Trigonal MgCd2CoO4 from first principles

This crystal was derived from MgCd2ZnO4 (R3m; itself made from ZnO by substitution) by replacing Zn by Co.

We optimised the atoms and lattice with plane-wave PBEsol in VASP, keeping the symmetry. For comparison we relaxed it with the machine-learned potential CHGNet 0.3.0.

Computing times, on virtual CPUs of a shared server
Method | k-points | Work | Runs | Total CPU time
PBEsol (VASP) | 13×13×13 | 4 cells of 8 atoms, relaxed | 40 | 7.8 h
CHGNet 0.3.0 | n/a | 4 cells of 8 atoms, relaxed, with phonons and elastic constants | 276 | 4.1 min
This crystal was computed as one of a series. A total includes any relaxation, mostly from another method's geometry, and further runs for band edges, spin states, other properties or references, whose cells and meshes can differ.

PBEsol often misses the gap of magnetic compounds like this one. Bulk MgCd2CoO4 was computed with parallel spins. At its relaxed geometry under PBEsol, one antiparallel start ends about 40 meV per magnetic atom lower, so the moment, gap and stability given are not the ground state's.

The crystal is trigonal (R3m). Its primitive cell in fractional coordinates:
a, b, c = 3.347, 3.347, 11.49 Å; α, β, γ = 98.37°, 90°, 120°
O 0.6824 0.3647 0.0471
O 0.4428 0.8856 0.3284
O 0.1842 0.3684 0.5527
O 0.9446 0.8892 0.8338
Mg 0.5001 0.0002 0.5003
Co 0.0001 0.0002 0.0002
Cd 0.7474 0.4948 0.2422
Cd 0.2484 0.4969 0.7453

Property | PBEsol | CHGNet 0.3.0
Formation energy (eV/atom) | −1.280 | n/a
Spin moment per atom (μB) | 0.38 | n/a
Volume per atom (Å³) | 13.74 | 14.54
Bulk modulus (GPa) | n/a | 88

It has no band gap in PBEsol, and the states at the Fermi level are mainly Co d.

At 0 K, CHGNet 0.3.0 finds no imaginary vibration in a supercell of 32 atoms.